Relaxed structures: Pt2ZnGe2

Films of Pt2ZnGe2 were cut with (0001), (10-10) or (11-20) faces. Each has the bulk's composition, and bare surfaces. Indices refer to the conventional cell of the ordered crystal (P-3m1). The in-plane lattice was held at the bulk's, and all atoms relaxed.

Pt2ZnGe2 (P-3m1), relaxed in r2SCAN+SOC:
{"group": "P-3m1", "cell": {"a": 4.32, "c": 5.178}, "sites": [["Ge", "2d", "1/3", "2/3", 0.6715], ["Pt", "2d", "1/3", "2/3", 0.1852], ["Zn", "1a", 0, 0, 0]]}

The (0001) surface of Pt2ZnGe2 (P-3m1), 10.3 Å film, relaxed in r2SCAN:
10
Lattice="4.3294 0 0 -2.1647 3.7493 0 0 0 21.5831" pbc="T T F"
Ge 0 2.5 6.534
Pt 2.165 1.25 7.328
Zn 0 0 8.105
Pt 0 2.5 9.161
Ge 2.165 1.25 9.857
Ge 0 2.5 11.726
Pt 2.165 1.25 12.423
Zn 0 0 13.478
Pt 0 2.5 14.255
Ge 2.165 1.25 15.049

The (0001) surface of Pt2ZnGe2 (P-3m1), 10.3 Å film, relaxed in PBEsol:
10
Lattice="4.3087 0 0 -2.1543 3.7314 0 0 0 21.5831" pbc="T T F"
Ge 0 2.488 6.532
Pt 2.154 1.244 7.334
Zn 0 0 8.127
Pt 0 2.488 9.153
Ge 2.154 1.244 9.873
Ge 0 2.488 11.71
Pt 2.154 1.244 12.43
Zn 0 0 13.456
Pt 0 2.488 14.249
Ge 2.154 1.244 15.051

The (0001) surface of Pt2ZnGe2 (P-3m1), 10.3 Å film, relaxed in r2SCAN+SOC:
10
Lattice="4.3204 0 0 -2.1602 3.7416 0 0 0 21.5831" pbc="T T F"
Ge 0 2.494 6.524
Pt 2.16 1.247 7.324
Zn 0 0 8.103
Pt 0 2.494 9.156
Ge 2.16 1.247 9.862
Ge 0 2.494 11.721
Pt 2.16 1.247 12.427
Zn 0 0 13.48
Pt 0 2.494 14.26
Ge 2.16 1.247 15.059

The (10-10) surface of Pt2ZnGe2 (P-3m1), 11.2 Å film, relaxed in r2SCAN:
15
Lattice="4.3294 0 0 0 5.172 0 0 0 22.9503" pbc="T T F"
Ge 0 3.348 6.504
Pt 0 0.881 6.812
Zn 2.165 4.72 7.217
Ge 0 1.72 9.052
Pt 0 4.206 9.078
Pt 2.165 0.95 10.232
Ge 2.165 3.466 10.22
Zn 0 0 11.475
Ge 2.165 1.706 12.73
Pt 2.165 4.222 12.718
Pt 0 0.966 13.873
Ge 0 3.452 13.898
Zn 2.165 0.452 15.734
Pt 0 4.291 16.139
Ge 0 1.824 16.447

The (10-10) surface of Pt2ZnGe2 (P-3m1), 11.2 Å film, relaxed in PBEsol:
15
Lattice="4.3087 0 0 0 5.1655 0 0 0 22.9503" pbc="T T F"
Ge 0 3.404 6.521
Pt 0 0.921 6.793
Zn 2.154 4.919 7.484
Ge 0 1.76 9.042
Pt 0 4.246 9.077
Pt 2.154 0.909 10.183
Ge 2.154 3.453 10.263
Zn 0 0 11.475
Ge 2.154 1.713 12.687
Pt 2.154 4.256 12.767
Pt 0 0.919 13.873
Ge 0 3.406 13.909
Zn 2.154 0.247 15.466
Pt 0 4.244 16.157
Ge 0 1.761 16.43

The (10-10) surface of Pt2ZnGe2 (P-3m1), 11.2 Å film, relaxed in r2SCAN+SOC:
15
Lattice="4.3204 0 0 0 5.1769 0 0 0 22.9503" pbc="T T F"
Ge 0 3.352 6.5
Pt 0 0.884 6.822
Zn 2.16 4.733 7.221
Ge 0 1.731 9.06
Pt 0 4.219 9.064
Pt 2.16 0.954 10.244
Ge 2.16 3.472 10.216
Zn 0 0 11.475
Ge 2.16 1.705 12.734
Pt 2.16 4.223 12.706
Pt 0 0.958 13.886
Ge 0 3.446 13.891
Zn 2.16 0.444 15.729
Pt 0 4.293 16.128
Ge 0 1.825 16.45

The (11-20) surface of Pt2ZnGe2 (P-3m1), 8.6 Å film, relaxed in r2SCAN:
20
Lattice="5.172 0 0 0 7.4987 0 0 0 19.4629" pbc="T T F"
Ge 1.734 1.178 6.38
Zn 0 3.749 6.446
Ge 3.438 6.32 6.38
Pt 4.32 1.256 6.646
Pt 0.852 6.243 6.646
Ge 3.448 2.488 8.63
Ge 1.724 5.01 8.63
Zn 0 0 8.711
Pt 0.969 2.505 8.679
Pt 4.203 4.994 8.679
Pt 4.203 1.245 10.783
Ge 1.724 1.261 10.833
Zn 0 3.749 10.752
Ge 3.448 6.238 10.833
Pt 0.969 6.254 10.783
Pt 0.852 2.493 12.817
Pt 4.32 5.005 12.817
Zn 0 0 13.017
Ge 3.438 2.571 13.083
Ge 1.734 4.928 13.083

The (11-20) surface of Pt2ZnGe2 (P-3m1), 8.6 Å film, relaxed in PBEsol:
20
Lattice="5.1655 0 0 0 7.4628 0 0 0 19.4629" pbc="T T F"
Ge 1.741 1.174 6.415
Zn 0 3.731 6.445
Ge 3.425 6.289 6.415
Pt 4.326 1.242 6.659
Pt 0.839 6.221 6.659
Ge 3.441 2.476 8.641
Ge 1.724 4.986 8.641
Zn 0 0 8.729
Pt 0.949 2.488 8.665
Pt 4.217 4.975 8.665
Zn 0 3.731 10.734
Pt 4.217 1.244 10.798
Ge 1.724 1.255 10.822
Pt 0.949 6.219 10.798
Ge 3.441 6.208 10.822
Pt 0.839 2.49 12.804
Pt 4.326 4.973 12.804
Zn 0 0 13.018
Ge 3.425 2.557 13.047
Ge 1.741 4.905 13.047

The (11-20) surface of Pt2ZnGe2 (P-3m1), 8.6 Å film, relaxed in r2SCAN+SOC:
20
Lattice="5.1769 0 0 0 7.4832 0 0 0 19.4629" pbc="T T F"
Ge 1.739 1.179 6.381
Zn 0 3.742 6.439
Ge 3.438 6.305 6.381
Pt 4.332 1.251 6.648
Pt 0.845 6.232 6.648
Ge 3.45 2.48 8.631
Ge 1.727 5.003 8.631
Zn 0 0 8.718
Pt 0.968 2.5 8.674
Pt 4.209 4.983 8.674
Zn 0 3.742 10.745
Pt 4.209 1.241 10.789
Ge 1.727 1.262 10.832
Pt 0.968 6.242 10.789
Ge 3.45 6.222 10.832
Pt 0.845 2.491 12.815
Pt 4.332 4.992 12.815
Zn 0 0 13.024
Ge 3.438 2.563 13.082
Ge 1.739 4.92 13.082
